Monoclinic Ca2O2BrCl from first principles

Ca2O2BrCl was derived from CaOCl (C2/m) by replacing 50% of the Cl by Br in an ordered pattern.

r2SCAN+D3(BJ): meta-GGA DFT (our DFT code), gave the structure
HSE06+D3(BJ): hybrid DFT (our DFT code), relaxed for itself
rVV10: plane-wave DFT (our DFT code), relaxed for itself

Computing times, on virtual CPUs of a shared AMD EPYC server
Method | k-points | One run
r2SCAN+D3(BJ) (our DFT code) | 6×4×6 | 84 s on 1 CPU
r2SCAN+D3(BJ) (VASP) | 6×4×6 | not given
rVV10 (our DFT code) | 6×4×6 | 71 s on 1 CPU
r2SCAN+D4 (VASP) | 6×4×6 | not given
DD-RSH-CAM (our DFT code) | 3×3×3 | 1.9 min on 1 CPU
HSE06+D3(BJ) (our DFT code) | 4×3×4 | 50 s on 2 CPUs
One run is the wall time to compute the 12-atom cell from scratch, at fixed geometry with those k-points, plus any analysis of its bands, orbitals and charges, which differs between methods. One run of DD-RSH-CAM (our DFT code) leaves out the run for its permittivity. Semilocal runs correct the energies, forces and stresses of HSE06+D3(BJ) (our DFT code) for a coarse k-mesh, and a single run's time leaves them out.

The formation energy's elemental references include the Br2 molecule. HSE06+D3(BJ) (our DFT code): In tests on layered crystals, this functional made a layer's own lattice about 1% too small, and put the layers about 3% too close. The HSE06+D3(BJ) k-mesh is coarse, which can put its gap about 0.05 eV off.

Band gap (eV): r2SCAN+D3(BJ) gives 3.51, HSE06+D3(BJ) gives 5.23, rVV10 gives 2.63
Formation energy (eV/atom): r2SCAN+D3(BJ) gives −2.415, HSE06+D3(BJ) gives −2.330, rVV10 gives −2.333
Volume per atom (Å³): r2SCAN+D3(BJ) gives 20.38, HSE06+D3(BJ) gives 19.83, rVV10 gives 20.66
Bulk modulus (GPa): HSE06+D3(BJ) gives 32, rVV10 gives 31

In r2SCAN+D3(BJ) the gap is indirect; the valence edge is mainly O p; the conduction edge is mainly O p. The hybrid DD-RSH-CAM in our DFT code disagrees on the band gap, giving 7.32 eV. BEEF-vdW in the program VASP disagrees on the volume per atom, giving 22.36 Å³.

At 0 K, r2SCAN+D3(BJ) finds no imaginary vibration at the zone centre.

{"space_group": "C2/m (No. 12)", "abc_angstrom": [18.417, 4.401, 6.228], "angles": [90, 104.27, 90], "sites": [["O", "8j", 0.2491, 0.3305, 0.2499], ["Br", "4i", 0.0786, 0, 0.2937], ["Cl", "4i", 0.4075, 0, 0.1987], ["Ca", "4i", 0.83, 0, 0.0281], ["Ca", "4i", 0.3293, 0, 0.5226]]}